Crystal record: MgVHg6 (P-6m2)

MgVHg6 was derived from MgTiHg6 (P-6m2; itself made from ScCd3 by substitution) by replacing Ti by V.

How was it computed?
The geometry is from PBE (Quantum ESPRESSO, 50 Ry cutoff) under symmetry constraints. Single-point runs followed with r2SCAN (VASP). Values from the machine-learned potential PET-OMat-S follow a separate relaxation.

Computing times, on virtual CPUs of a shared server
Method | k-points | One run
PBE (Quantum ESPRESSO) | 7×7×8 | 3.4 min on 8 CPUs
r2SCAN (VASP) | 7×7×8 | not given
PET-OMat-S | n/a | under 1 s on 1 CPU
One run is the wall time to compute the 8-atom cell from scratch, at fixed geometry with those k-points, plus any analysis of its bands, orbitals and charges, which differs between methods.

A machine-learned potential finds that this structure, once disturbed, distorts and gains at least 23 meV per atom. The density of states is a broadened average over interpolated bands, and can be 20% or more from the value at the Fermi level itself. The spins were started parallel, and another order may lie lower.

Where are the atoms?
The crystal is hexagonal (P-6m2). Its primitive cell in extended XYZ format, in Å:
8
Lattice="6.2879 0 0 -3.1439 5.4454 0 0 0 5.1296" pbc="T T T"
Mg 0 3.63 2.565
V 0 0 0
Hg 0 5.416 0
Hg 4.748 0.889 2.565
Hg 1.539 0.889 2.565
Hg -1.547 2.737 0
Hg 1.547 2.737 0
Hg 3.144 3.668 2.565

What does the calculation predict?
Property | PBE | PET-OMat-S | r2SCAN
Formation energy (eV/atom) | 0.149 | 0.161 | n/a
Spin moment per atom (μB) | 0.40 | n/a | 0.43
Volume per atom (Å³) | 21.95 | 22.13 | n/a
Bulk modulus (GPa) | n/a | 42 | n/a
Density of states at E_F (states/eV per atom) | 0.65 | n/a | 0.59

It has no band gap in PBE.

What is known of its stability?
At 0 K, PET-OMat-S finds a vibration that is very soft or unstable. In PBE it is unstable against its elements.